Relaxed structures: Rb2NaInF6

One point defect at a time was put into Rb2NaInF6: F interstitial; Rb interstitial; Li interstitial. The perfect cell has 30 atoms. Its lattice was held, and the atoms relaxed.

A neutral F interstitial in Rb2NaInF6 (Fm-3m), 30-atom cell, spin-polarized, relaxed in r2SCAN:
31
Lattice="4.3293 0 4.3293 4.3293 0 -4.3293 0 12.988 -4.3293" pbc="T T T"
F 4.329 8.637 -6.636
F 4.329 12.871 -6.461
In 4.329 4.329 -4.429
F 2.078 8.694 -4.382
Na 4.329 8.66 -4.397
F 6.58 8.694 -4.382
F 4.329 10.888 -4.352
F 2.251 12.952 -4.382
In 4.329 12.954 -4.377
F 6.408 12.952 -4.382
F 4.329 2.245 -4.216
F 4.329 6.414 -4.216
F 4.329 4.329 -2.347
Rb 2.327 2.035 -2.239
Rb 6.332 2.035 -2.239
Rb 2.327 6.624 -2.239
Rb 6.332 6.624 -2.239
Rb 2.165 10.823 -2.216
Rb 6.494 10.823 -2.216
F 4.329 8.776 -2.132
F 4.329 2.028 -0.208
F 2.052 4.329 -0.209
F 6.606 4.329 -0.209
F 4.329 6.631 -0.207
Na 4.329 4.329 -0.095
Na 4.329 12.987 -0.068
In 4.329 8.693 -0.048
F 4.329 10.759 -0.023
F 4.329 0.021 2.023
F 4.329 3.383 2.124
F 4.329 5.276 2.126

A neutral F interstitial in Rb2NaInF6 (Fm-3m), 30-atom cell, spin-polarized, relaxed in PBEsol:
31
Lattice="4.3421 0 4.3421 4.3421 0 -4.3421 0 13.0262 -4.3421" pbc="T T T"
F 4.342 8.659 -6.663
F 4.342 12.908 -6.483
In 4.342 4.342 -4.44
F 2.082 8.715 -4.398
Na 4.342 8.688 -4.416
F 6.603 8.715 -4.398
F 4.342 10.924 -4.37
F 2.261 12.994 -4.399
In 4.342 12.994 -4.396
F 6.424 12.994 -4.399
F 4.342 2.252 -4.212
F 4.342 6.433 -4.204
F 4.342 4.339 -2.353
Rb 2.338 2.047 -2.245
Rb 6.346 2.047 -2.245
Rb 2.339 6.639 -2.244
Rb 6.345 6.639 -2.244
Rb 2.171 10.855 -2.231
Rb 6.513 10.855 -2.231
F 4.342 8.807 -2.14
F 4.342 2.033 -0.224
F 2.055 4.342 -0.206
F 6.629 4.342 -0.206
F 4.342 6.65 -0.228
Na 4.342 4.342 -0.086
In 4.342 8.715 -0.052
Na 4.342 13.022 -0.075
F 4.342 10.785 -0.02
F 4.342 0.018 2.02
F 4.342 3.384 2.152
F 4.342 5.307 2.166

A neutral Rb interstitial in Rb2NaInF6 (Fm-3m), 30-atom cell, relaxed in r2SCAN:
{"group": "Immm", "cell": {"a": 6.123, "b": 6.123, "c": 25.976}, "sites": [["F", "4j", 0, 0.5, 0.0908], ["F", "4j", 0, 0.5, 0.2491], ["F", "4j", 0, 0.5, 0.4144], ["F", "8n", 0.2193, 0.2135, 0.5], ["F", "16o", 0.2415, 0.2611, 0.1726], ["In", "2b", 0, 0.5, 0.5], ["In", "4j", 0, 0.5, 0.1704], ["Na", "2d", 0, 0.5, 0], ["Na", "4j", 0, 0.5, 0.3315], ["Rb", "2a", 0, 0, 0], ["Rb", "4i", 0, 0, 0.1134], ["Rb", "4i", 0, 0, 0.254], ["Rb", "4i", 0, 0, 0.4187]]}

A neutral Rb interstitial in Rb2NaInF6 (Fm-3m), 30-atom cell, relaxed in PBEsol:
{"group": "Immm", "cell": {"a": 6.141, "b": 6.141, "c": 26.052}, "sites": [["F", "4i", 0, 0, 0.0849], ["F", "4i", 0, 0, 0.2509], ["F", "4i", 0, 0, 0.4091], ["F", "8n", 0.2195, 0.2843, 0], ["F", "16o", 0.2411, 0.2394, 0.3274], ["In", "2a", 0, 0, 0], ["In", "4i", 0, 0, 0.3295], ["Na", "2c", 0, 0, 0.5], ["Na", "4i", 0, 0, 0.1682], ["Rb", "2b", 0, 0.5, 0.5], ["Rb", "4j", 0, 0.5, 0.0807], ["Rb", "4j", 0, 0.5, 0.2456], ["Rb", "4j", 0, 0.5, 0.3859]]}

A neutral Li interstitial in Rb2NaInF6 (Fm-3m), 30-atom cell, relaxed in r2SCAN:
31
Lattice="4.3293 0 4.3293 4.3293 0 -4.3293 0 12.988 -4.3293" pbc="T T T"
F 4.285 8.548 -6.618
F 4.282 2.326 -4.379
In 4.27 4.405 -4.393
F 4.277 6.463 -4.351
F 2.032 8.586 -4.365
Na 4.292 8.647 -4.372
F 6.537 8.617 -4.385
F 4.304 10.826 -4.424
Na 4.561 0.003 -4.066
Rb 6.466 2.596 -2.328
F 4.277 4.409 -2.316
Rb 2.117 10.468 -2.259
Rb 2.131 2.283 -2.166
Rb 2.122 6.487 -2.216
Rb 6.437 6.56 -2.217
F 4.295 8.652 -2.112
Rb 6.441 10.76 -2.145
F 5.215 0.07 -1.973
F 3.929 12.887 -1.944
Li 6.751 0.08 -1.142
F 2.232 0.041 -0.493
F 2.023 4.441 -0.07
Na 4.293 4.395 -0.066
F 6.529 4.426 -0.091
F 4.272 6.571 -0.087
F 4.29 2.221 -0.008
In 4.28 8.629 -0.034
F 4.321 10.697 0.073
In 4.261 0.02 0.155
F 6.656 0.021 0.574
F 4.285 4.449 2.19

A neutral Li interstitial in Rb2NaInF6 (Fm-3m), 30-atom cell, relaxed in PBEsol:
31
Lattice="4.3421 0 4.3421 4.3421 0 -4.3421 0 13.0262 -4.3421" pbc="T T T"
Na 4.602 13.005 -8.407
F 4.317 8.455 -6.629
F 4.342 10.871 -4.564
F 4.236 2.327 -4.533
In 4.26 4.415 -4.423
F 2.043 8.606 -4.359
F 6.565 8.646 -4.374
Na 4.304 8.678 -4.372
F 4.296 6.472 -4.237
Rb 6.502 2.662 -2.364
F 4.259 4.299 -2.343
Rb 2.127 2.277 -2.19
Rb 2.136 6.499 -2.219
Rb 6.434 6.604 -2.222
Rb 2.087 10.489 -2.217
F 4.318 8.783 -2.097
Rb 6.449 10.814 -2.141
F 5.267 0.185 -1.97
F 3.953 12.739 -1.971
Li 6.823 0.144 -1.161
F 2.261 0.069 -0.523
F 4.274 6.593 -0.208
F 2.005 4.431 -0.104
Na 4.294 4.403 -0.077
F 6.529 4.458 -0.113
In 4.3 8.65 -0.018
In 4.291 0.008 0.149
F 4.298 2.216 0.173
F 4.357 10.712 0.205
F 6.673 0.017 0.562
F 4.259 4.58 2.188
